Relaxed structures: HfZr3B4

In HfZr3B4, every B atom was replaced by C, Al or Ga. Each began in the structure of HfZr3B4, and the atoms and the lattice relaxed within its symmetry.

HfZr3B4 (Cm), relaxed in SG4 (VASP):
{"group": "Cm", "cell": {"a": 7.019, "b": 6.437, "c": 4.949, "beta": 110.76}, "sites": [["B", "2a", 0.3479, 0.5, 0.8947], ["B", "2a", 0.3496, 0, 0.8953], ["B", "4b", 0.4018, 0.25, 0.1071], ["Hf", "2a", 0.1951, 0.5, 0.2807], ["Zr", "2a", 0.196, 0, 0.2844], ["Zr", "4b", 0.0539, 0.2494, 0.7153]]}

HfZr3B4 (Cm), relaxed in r2SCAN+SOC (our DFT code):
{"group": "Cm", "cell": {"a": 7.089, "b": 6.488, "c": 4.983, "beta": 110.83}, "sites": [["B", "2a", 0.3479, 0.5, 0.8948], ["B", "2a", 0.3496, 0, 0.8951], ["B", "4b", 0.402, 0.2501, 0.1079], ["Hf", "2a", 0.195, 0.5, 0.28], ["Zr", "2a", 0.196, 0, 0.2843], ["Zr", "4b", 0.0537, 0.2495, 0.715]]}

HfZr3B4 (Cm), relaxed in HSEsol (our DFT code):
{"group": "Cm", "cell": {"a": 7.038, "b": 6.467, "c": 4.929, "beta": 110.91}, "sites": [["B", "2a", 0.3473, 0.5, 0.891], ["B", "2a", 0.3488, 0, 0.8915], ["B", "4b", 0.4023, 0.2501, 0.1103], ["Hf", "2a", 0.1956, 0.5, 0.2815], ["Zr", "2a", 0.1962, 0, 0.2842], ["Zr", "4b", 0.0537, 0.2496, 0.7156]]}

HfZr3B4 (Cm), relaxed in HSE06 (our DFT code):
{"group": "Cm", "cell": {"a": 7.076, "b": 6.497, "c": 4.96, "beta": 110.89}, "sites": [["B", "2a", 0.3475, 0.5, 0.8916], ["B", "2a", 0.3489, 0, 0.8918], ["B", "4b", 0.4022, 0.2501, 0.1096], ["Hf", "2a", 0.1955, 0.5, 0.2814], ["Zr", "2a", 0.1962, 0, 0.284], ["Zr", "4b", 0.0538, 0.2496, 0.716]]}

HfZr3C4 (I4/mmm), relaxed in r2SCAN (our DFT code):
{"group": "I4/mmm", "cell": {"a": 4.694, "c": 9.386}, "sites": [["C", "4c", 0, 0.5, 0], ["C", "4e", 0, 0, 0.2484], ["Hf", "2a", 0, 0, 0], ["Zr", "2b", 0, 0, 0.5], ["Zr", "4d", 0, 0.5, 0.25]]}

HfZr3C4 (I4/mmm), relaxed in PBEsol (our DFT code):
{"group": "I4/mmm", "cell": {"a": 4.654, "c": 9.306}, "sites": [["C", "4c", 0, 0.5, 0], ["C", "4e", 0, 0, 0.2486], ["Hf", "2a", 0, 0, 0], ["Zr", "2b", 0, 0, 0.5], ["Zr", "4d", 0, 0.5, 0.25]]}

HfZr3C4 (I4/mmm), relaxed in SG4 (VASP):
{"group": "I4/mmm", "cell": {"a": 4.651, "c": 9.301}, "sites": [["C", "4c", 0, 0.5, 0], ["C", "4e", 0, 0, 0.2485], ["Hf", "2a", 0, 0, 0], ["Zr", "2b", 0, 0, 0.5], ["Zr", "4d", 0, 0.5, 0.25]]}

HfZr3C4 (I4/mmm), relaxed in HSEsol (our DFT code):
{"group": "I4/mmm", "cell": {"a": 4.652, "c": 9.304}, "sites": [["C", "4c", 0, 0.5, 0], ["C", "4e", 0, 0, 0.2489], ["Hf", "2a", 0, 0, 0], ["Zr", "2b", 0, 0, 0.5], ["Zr", "4d", 0, 0.5, 0.25]]}

HfZr3C4 (I4/mmm), relaxed in HSE06 (our DFT code):
{"group": "I4/mmm", "cell": {"a": 4.678, "c": 9.356}, "sites": [["C", "4c", 0, 0.5, 0], ["C", "4e", 0, 0, 0.251], ["Hf", "2b", 0, 0, 0.5], ["Zr", "2a", 0, 0, 0], ["Zr", "4d", 0, 0.5, 0.25]]}

HfZr3Al4 (Cm), relaxed in PBEsol (our DFT code):
{"group": "Cm", "cell": {"a": 6.599, "b": 8.521, "c": 5.657, "beta": 106.87}, "sites": [["Al", "2a", 0.4004, 0.5, 0.1426], ["Al", "2a", 0.4201, 0, 0.1414], ["Al", "4b", 0.3397, 0.2509, 0.8577], ["Hf", "2a", 0.0415, 0.5, 0.6732], ["Zr", "2a", 0.0484, 0, 0.6825], ["Zr", "4b", 0.2051, 0.2438, 0.3225]]}

HfZr3Al4 (Cm), relaxed in SG4 (VASP):
{"group": "Cm", "cell": {"a": 6.607, "b": 8.527, "c": 5.661, "beta": 106.88}, "sites": [["Al", "2a", 0.4007, 0.5, 0.1425], ["Al", "2a", 0.4197, 0, 0.1412], ["Al", "4b", 0.3398, 0.2508, 0.8579], ["Hf", "2a", 0.0417, 0.5, 0.6733], ["Zr", "2a", 0.0481, 0, 0.6826], ["Zr", "4b", 0.2051, 0.244, 0.3223]]}

HfZr3Al4 (Cm), relaxed in HSEsol (our DFT code):
{"group": "Cm", "cell": {"a": 6.589, "b": 8.511, "c": 5.659, "beta": 106.9}, "sites": [["Al", "2a", 0.403, 0.5, 0.1425], ["Al", "2a", 0.4178, 0, 0.1416], ["Al", "4b", 0.3396, 0.2508, 0.858], ["Hf", "2a", 0.0416, 0.5, 0.6747], ["Zr", "2a", 0.048, 0, 0.6829], ["Zr", "4b", 0.2052, 0.2453, 0.3213]]}

HfZr3Al4 (Cm), relaxed in HSE06 (our DFT code):
{"group": "Cm", "cell": {"a": 6.642, "b": 8.557, "c": 5.691, "beta": 106.93}, "sites": [["Al", "2a", 0.403, 0.5, 0.1426], ["Al", "2a", 0.4177, 0, 0.1416], ["Al", "4b", 0.3396, 0.2508, 0.8579], ["Hf", "2a", 0.0417, 0.5, 0.675], ["Zr", "2a", 0.0483, 0, 0.6835], ["Zr", "4b", 0.205, 0.2454, 0.3207]]}

HfZr3Ga4 (Cm), relaxed in PBEsol (our DFT code):
{"group": "Cm", "cell": {"a": 7.764, "b": 7.581, "c": 5.417, "beta": 111.04}, "sites": [["Ga", "2a", 0.3338, 0.5, 0.8363], ["Ga", "2a", 0.3347, 0, 0.8388], ["Ga", "4b", 0.4157, 0.2503, 0.1623], ["Hf", "2a", 0.1966, 0.5, 0.2865], ["Zr", "2a", 0.1973, 0, 0.2877], ["Zr", "4b", 0.0531, 0.25, 0.7131]]}

HfZr3Ga4 (Cm), relaxed in SG4 (VASP):
{"group": "Cm", "cell": {"a": 7.764, "b": 7.591, "c": 5.424, "beta": 111.01}, "sites": [["Ga", "2a", 0.3338, 0.5, 0.8367], ["Ga", "2a", 0.335, 0, 0.8395], ["Ga", "4b", 0.4156, 0.2503, 0.1618], ["Hf", "2a", 0.1967, 0.5, 0.2868], ["Zr", "2a", 0.1974, 0, 0.2882], ["Zr", "4b", 0.053, 0.2499, 0.7126]]}

HfZr3Ga4 (Cm), relaxed in r2SCAN+SOC (our DFT code):
{"group": "Cm", "cell": {"a": 7.853, "b": 7.622, "c": 5.453, "beta": 111.13}, "sites": [["Ga", "2a", 0.3337, 0.5, 0.8363], ["Ga", "2a", 0.335, 0, 0.8397], ["Ga", "4b", 0.4156, 0.2504, 0.162], ["Hf", "2a", 0.1962, 0.5, 0.2849], ["Zr", "2a", 0.197, 0, 0.2867], ["Zr", "4b", 0.0534, 0.2501, 0.7142]]}

HfZr3Ga4 (Cm), relaxed in HSEsol (our DFT code):
{"group": "Cm", "cell": {"a": 7.813, "b": 7.554, "c": 5.413, "beta": 111.15}, "sites": [["Ga", "2a", 0.334, 0.5, 0.8363], ["Ga", "2a", 0.335, 0, 0.8387], ["Ga", "4b", 0.4154, 0.2503, 0.1622], ["Hf", "2a", 0.1959, 0.5, 0.2844], ["Zr", "2a", 0.1966, 0, 0.2854], ["Zr", "4b", 0.0538, 0.2498, 0.7154]]}

HfZr3Ga4 (Cm), relaxed in HSE06 (our DFT code):
{"group": "Cm", "cell": {"a": 7.894, "b": 7.615, "c": 5.454, "beta": 111.21}, "sites": [["Ga", "2a", 0.3338, 0.5, 0.8355], ["Ga", "2a", 0.3347, 0, 0.8376], ["Ga", "4b", 0.4157, 0.2502, 0.1631], ["Hf", "2a", 0.1957, 0.5, 0.2836], ["Zr", "2a", 0.1964, 0, 0.2845], ["Zr", "4b", 0.0541, 0.2498, 0.7163]]}

HfZr3C4 (Cm), held on the lattice of HfZr3B4, relaxed in r2SCAN (our DFT code):
{"group": "Cm", "cell": {"a": 7.092, "b": 6.491, "c": 4.983, "beta": 110.84}, "sites": [["C", "2a", 0.3083, 0.5, 0.732], ["C", "2a", 0.3087, 0, 0.7359], ["C", "4b", 0.441, 0.2502, 0.2639], ["Hf", "2a", 0.1941, 0.5, 0.2755], ["Zr", "2a", 0.1929, 0, 0.2728], ["Zr", "4b", 0.057, 0.2505, 0.728]]}

HfZr3C4 (Cm), held on the lattice of HfZr3B4, relaxed in PBEsol (our DFT code):
{"group": "Cm", "cell": {"a": 7.015, "b": 6.43, "c": 4.951, "beta": 110.74}, "sites": [["C", "2a", 0.3101, 0.5, 0.7395], ["C", "2a", 0.3107, 0, 0.744], ["C", "4b", 0.4391, 0.2502, 0.2563], ["Hf", "2a", 0.1936, 0.5, 0.2739], ["Zr", "2a", 0.1928, 0, 0.2717], ["Zr", "4b", 0.0573, 0.2504, 0.7292]]}

HfZr3C4 (Cm), held on the lattice of HfZr3B4, relaxed in SG4 (VASP):
{"group": "Cm", "cell": {"a": 7.019, "b": 6.437, "c": 4.949, "beta": 110.77}, "sites": [["C", "2a", 0.3104, 0.5, 0.7413], ["C", "2a", 0.3113, 0, 0.7458], ["C", "4b", 0.4387, 0.2501, 0.2547], ["Hf", "2a", 0.1935, 0.5, 0.2738], ["Zr", "2a", 0.1928, 0, 0.2717], ["Zr", "4b", 0.0573, 0.2504, 0.729]]}

HfZr3C4 (Cm), held on the lattice of HfZr3B4, relaxed in HSEsol (our DFT code):
{"group": "Cm", "cell": {"a": 7.038, "b": 6.468, "c": 4.928, "beta": 110.92}, "sites": [["C", "2a", 0.3093, 0.5, 0.7366], ["C", "2a", 0.3095, 0, 0.7388], ["C", "4b", 0.4402, 0.25, 0.2609], ["Hf", "2a", 0.1938, 0.5, 0.2745], ["Zr", "2a", 0.1929, 0, 0.2723], ["Zr", "4b", 0.057, 0.2503, 0.728]]}

HfZr3C4 (Cm), held on the lattice of HfZr3B4, relaxed in HSE06 (our DFT code):
{"group": "Cm", "cell": {"a": 7.075, "b": 6.497, "c": 4.959, "beta": 110.88}, "sites": [["C", "2a", 0.3087, 0.5, 0.735], ["C", "2a", 0.3089, 0, 0.7364], ["C", "4b", 0.4409, 0.25, 0.2634], ["Hf", "2a", 0.194, 0.5, 0.275], ["Zr", "2a", 0.1932, 0, 0.2731], ["Zr", "4b", 0.0566, 0.2503, 0.7268]]}
